HfZr4Se10 (I4/m)

HfZr4Se10 was built from HfZr4O10 (I4/m; itself made from ZrO2 by substitution) by replacing O by Se.

We optimised the atoms and lattice with plane-wave PBEsol in VASP, keeping the symmetry. For comparison we relaxed it with the machine-learned potential SevenNet-0.

Computing times, on virtual CPUs of a shared server
Method | k-points | One run
PBEsol (VASP) | 6×6×6 | 2.3 min on 8 CPUs
SevenNet-0 | n/a | under 1 s on 1 CPU
One run is the wall time to compute the 15-atom cell from scratch, at fixed geometry with those k-points, plus any analysis of its bands, orbitals and charges, which differs between methods.

A machine-learned potential finds that this structure, once disturbed, distorts and gains at least 174 meV per atom. The density of states is a broadened average over interpolated bands, and can be 20% or more from the value at the Fermi level itself. The orbitals' densities at the program's own Fermi level add up to more than the PBEsol density of states. Two such values in three are over 10% too low, and some by half.

The crystal is tetragonal, I4/m (No. 87), with a = 10.276 Å, c = 6.515 Å. Its sites are Se 16i (0.1982, 0.1024, 0.255), 4d (0, 1/2, 1/4); Zr 8h (0.0886, 0.2933, 0); Hf 2b (0, 0, 1/2).

At 0 K, SevenNet-0 finds no imaginary vibration at the zone centre.

Formation energy (eV/atom): PBEsol gives −1.031, SevenNet-0 gives −1.176
Volume per atom (Å³): PBEsol gives 22.93, SevenNet-0 gives 23.73
Bulk modulus (GPa): SevenNet-0 gives 99
Density of states within 0.4 eV of E_F (states/eV per atom): PBEsol gives 0.43

It has no band gap in PBEsol, and the states at the Fermi level are mainly Zr d and Se p.